Tetragonal Zr4CuPdAs6 from first principles

This crystal was modelled from Hf2PdSb3 (P-4m2) by replacing Hf by Zr, then replacing Sb by As, then replacing 50% of the Pd by Cu in an ordered pattern.

How was it computed?
The geometry is from r2SCAN (500 eV cutoff) under symmetry constraints. Values from the hybrid HSE06, PBEsol and the machine-learned potential PET-OMat-S follow a separate relaxation.

Computing times, on virtual CPUs of a shared Intel Xeon server
Method | k-points | One run
r2SCAN | 6×6×6 | 3.7 min on 1 CPU
PBEsol | 6×6×6 | 2.3 min on 1 CPU
r2SCAN+SOC | 6×6×6 | 4.8 min on 16 CPUs
HSE06 | 6×6×6 | 4.6 min on 16 CPUs
HISS | 6×6×6 | 4.8 min on 16 CPUs
PET-OMat-S | n/a | under 1 s on 1 CPU
PBEsol+DMFT (w2dynamics) | 8×8×8 | not given
One run is the wall time to compute the 12-atom cell from scratch, at fixed geometry with those k-points, plus any analysis of its bands, orbitals and charges, which differs between methods. DMFT's k-points and times are for primitive cells, which can have fewer atoms, and one run covers its bands and all the iterations of its loop.

HSE06 tends to make a metal's bands too wide and its moments too large, so a GGA is often nearer to measurement. The density of states is a broadened average over interpolated bands, and can be 20% or more from the value at the Fermi level itself.

Where are the atoms?
data_Zr4CuPdAs6
_symmetry_space_group_name_H-M 'I-42m'
_symmetry_Int_Tables_number 121
_cell_length_a 5.266
_cell_length_b 5.266
_cell_length_c 16.176
_cell_angle_alpha 90
_cell_angle_beta 90
_cell_angle_gamma 90
loop_
_atom_site_label
_atom_site_fract_x
_atom_site_fract_y
_atom_site_fract_z
Cu1 0 0 0
Pd1 0 0 0.5
As1 0 0.5 0
As2 0.252 0.252 0.315
Zr1 0.2515 0.2515 0.1372

What is known of its stability?
At 0 K, r2SCAN finds no imaginary vibration at the zone centre.

What does the calculation predict?
Property | r2SCAN | HSE06 | PBEsol | PET-OMat-S
Formation energy (eV/atom) | −0.884 | −0.912 | −0.820 | −0.759
Volume per atom (Å³) | 18.69 | 18.50 | 18.11 | 18.95
Bulk modulus (GPa) | n/a | n/a | 128 | 112
Density of states within 0.4 eV of E_F (states/eV per atom) | 0.38 | 0.31 | 0.43 | n/a
Shear modulus (GPa) | n/a | n/a | 49 | 32
Debye temperature from elasticity (K) | n/a | n/a | 323 | 264

It has no band gap in r2SCAN, and the states at the Fermi level are mainly As p and Zr d. It has none in HSE06 or HISS either. Dynamical mean-field theory (PBEsol+DMFT in w2dynamics; U = 5.1 eV and J = 0.7 eV on Pd d; a static U of 2 eV on As p) describes the paramagnet at 600 K. Such results depend on U and J, and some true Mott insulators stay metals. The paramagnet is a Fermi liquid. It has a mass enhancement of 1.0 and no large unscreened d moment.